Relaxed structures: Ag2Sb2SeS5

In Ag2Sb2SeS5 at 3 GPa, every Sb atom was replaced by As, Nb or Bi. Each began in the structure of Ag2Sb2SeS5, and the atoms and the lattice relaxed at 3 GPa within its symmetry.

Ag2As2SeS5 (Cm), at 3 GPa, relaxed in r2SCAN (VASP):
{"group": "Cm", "cell": {"a": 13.98, "b": 3.611, "c": 8.969, "beta": 110.18}, "sites": [["Ag", "2a", 0.135, 0, 0.3824], ["Ag", "2a", 0.3743, 0.5, 0.6281], ["As", "2a", 0.2023, 0.5, 0.8279], ["As", "2a", 0.292, 0, 0.1643], ["S", "2a", 0.1352, 0, 0.9655], ["S", "2a", 0.2435, 0.5, 0.3215], ["S", "2a", 0.26, 0, 0.6815], ["S", "2a", 0.3593, 0.5, 0.0296], ["S", "2a", 0.4974, 0, 0.618], ["Se", "2a", 0.001, 0.5, 0.3812]]}

Ag2As2SeS5 (Cm), at 3 GPa, relaxed in PBEsol (VASP):
{"group": "Cm", "cell": {"a": 13.786, "b": 3.586, "c": 8.829, "beta": 110.52}, "sites": [["Ag", "2a", 0.1359, 0, 0.3835], ["Ag", "2a", 0.3741, 0.5, 0.6277], ["As", "2a", 0.1987, 0.5, 0.8257], ["As", "2a", 0.2947, 0, 0.1654], ["S", "2a", 0.1317, 0, 0.9616], ["S", "2a", 0.2435, 0.5, 0.3233], ["S", "2a", 0.2611, 0, 0.6809], ["S", "2a", 0.362, 0.5, 0.0322], ["S", "2a", 0.4969, 0, 0.6211], ["Se", "2a", 0.0015, 0.5, 0.3786]]}

Ag2Nb2SeS5 (Cm), at 3 GPa, relaxed in r2SCAN (VASP):
{"group": "Cm", "cell": {"a": 14.115, "b": 3.442, "c": 8.186, "beta": 108.34}, "sites": [["Ag", "2a", 0.1282, 0, 0.3133], ["Ag", "2a", 0.3802, 0.5, 0.6901], ["Nb", "2a", 0.1919, 0.5, 0.8408], ["Nb", "2a", 0.3017, 0, 0.1541], ["S", "2a", 0.0078, 0.5, 0.6383], ["S", "2a", 0.1211, 0, 0.9885], ["S", "2a", 0.2182, 0, 0.6491], ["S", "2a", 0.2838, 0.5, 0.353], ["S", "2a", 0.3734, 0.5, 0.0084], ["Se", "2a", 0.4937, 0, 0.3644]]}

Ag2Nb2SeS5 (Cm), at 3 GPa, relaxed in PBEsol (VASP):
{"group": "Cm", "cell": {"a": 13.854, "b": 3.378, "c": 8.091, "beta": 108.03}, "sites": [["Ag", "2a", 0.1291, 0, 0.3103], ["Ag", "2a", 0.3785, 0.5, 0.6924], ["Nb", "2a", 0.1927, 0.5, 0.8414], ["Nb", "2a", 0.301, 0, 0.1528], ["S", "2a", 0.0078, 0.5, 0.6419], ["S", "2a", 0.1177, 0, 0.9878], ["S", "2a", 0.2178, 0, 0.6443], ["S", "2a", 0.2849, 0.5, 0.3571], ["S", "2a", 0.3772, 0.5, 0.0094], ["Se", "2a", 0.4933, 0, 0.3625]]}

Ag2Bi2SeS5 (Cm), at 3 GPa, relaxed in r2SCAN (VASP):
{"group": "Cm", "cell": {"a": 13.055, "b": 3.862, "c": 10.446, "beta": 114.92}, "sites": [["Ag", "2a", 0.1453, 0, 0.397], ["Ag", "2a", 0.377, 0.5, 0.6291], ["Bi", "2a", 0.2029, 0.5, 0.8226], ["Bi", "2a", 0.2837, 0, 0.1633], ["S", "2a", 0.1005, 0, 0.9146], ["S", "2a", 0.2283, 0.5, 0.3207], ["S", "2a", 0.2794, 0, 0.6869], ["S", "2a", 0.3853, 0.5, 0.0733], ["S", "2a", 0.4822, 0, 0.5884], ["Se", "2a", 0.0155, 0.5, 0.404]]}

Ag2Bi2SeS5 (Cm), at 3 GPa, relaxed in PBEsol (VASP):
{"group": "Cm", "cell": {"a": 12.706, "b": 3.835, "c": 10.442, "beta": 115.32}, "sites": [["Ag", "2a", 0.1173, 0, 0.3629], ["Ag", "2a", 0.3524, 0.5, 0.6006], ["Bi", "2a", 0.2224, 0.5, 0.8399], ["Bi", "2a", 0.2962, 0, 0.178], ["S", "2a", 0.0184, 0.5, 0.4139], ["S", "2a", 0.112, 0, 0.9202], ["S", "2a", 0.2211, 0.5, 0.3164], ["S", "2a", 0.2667, 0, 0.6717], ["S", "2a", 0.4082, 0.5, 0.0958], ["Se", "2a", 0.4854, 0, 0.6006]]}
